Relaxed structures: Pt2Ni2GeSi3

The amount of Pd in Pt2Ni2GeSi3 was varied, by putting it in place of one Pt atom (site 1 of 2) in cells of 32 and 16 atoms. In each cell the atoms and the lattice relaxed.

Pd substituting for Pt (site 1 of 2) in Pt2Ni2GeSi3 (Pm), 12.5% Pd, relaxed in PBEsol:
32
Lattice="0 -5.8148 -5.3752 0 -5.8754 5.3738 -6.9508 -0.0303 5.3745" pbc="T T T"
Ge -3.497 -6.197 -1.752
Ge -0.009 -6.21 -1.756
Si -1.733 -3.526 -0.963
Pt -5.213 -6.94 0.029
Pt -1.743 -6.93 0.038
Ni -0.001 -10.506 0.051
Ni -3.475 -4.661 0.052
Ni -0.001 -4.668 0.053
Si -0.003 -8.397 0.949
Si -3.473 -2.552 0.95
Si -3.472 -8.399 0.959
Si -0.004 -2.554 0.96
Si -1.735 -11.044 1.667
Si -5.213 -5.193 1.662
Si -1.741 -5.199 1.668
Ni -3.468 -9.913 2.698
Pt -5.213 -7.793 2.676
Pt -1.704 -7.794 2.678
Ni -6.943 -4.081 2.697
Ni -3.483 -4.081 2.697
Ni -0.007 -4.068 2.698
Pd -5.213 -1.961 2.676
Pt -1.771 -1.949 2.679
Ge -3.466 -6.24 3.618
Si -5.213 -9.394 4.414
Si -5.213 -3.557 4.415
Si -1.743 -3.556 4.411
Pt -5.213 -6.967 5.425
Pt -1.732 -6.96 5.412
Ni -3.474 -4.698 5.427
Si -5.213 -5.219 7.035
Ge -6.929 -6.258 8.997

Pd substituting for Pt (site 1 of 2) in Pt2Ni2GeSi3 (Pm), 25% Pd, relaxed in PBEsol:
16
Lattice="3.4474 0.0302 -5.3971 3.4474 -0.0302 5.3971 -3.4474 -5.8591 -0.0009" pbc="T T T"
Ni 0.001 -4.051 -2.69
Pd 1.724 -1.931 -2.71
Ge 3.437 -0.351 -1.757
Si 1.724 -3.527 -0.968
Pt 1.724 -1.094 0.025
Ni -0.001 -4.679 0.053
Ni 3.449 -4.679 0.053
Pt 5.171 -1.096 0.055
Si 0.007 -2.568 0.957
Si 3.44 -2.568 0.957
Si -1.724 -5.212 1.671
Si 1.724 -5.222 1.675
Ni -0.001 -4.081 2.708
Pt 1.724 -1.942 2.689
Ge 3.457 -0.381 3.64
Si 1.724 -3.549 4.426
